Relaxed structures: CaCdSn2O6

In CaCdSn2O6, every Ca atom was replaced by Mg, Mn, Zn or Ba. Each began in the structure of CaCdSn2O6, and the atoms and the lattice relaxed within its symmetry.

MnCdSn2O6 (R3), held on the lattice of CaCdSn2O6, spin-polarized, relaxed in PBE (VASP):
{"group": "R3", "cell": {"a": 5.555, "c": 15.449}, "sites": [["Cd", "3a", 0, 0, 0.6318], ["Mn", "3a", 0, 0, 0.3655], ["O", "9b", 0.0089, 0.3136, 0.7575], ["O", "9b", 0.0588, 0.7038, 0.9106], ["Sn", "3a", 0, 0, 0.1539], ["Sn", "3a", 0, 0, 0.8444]]}
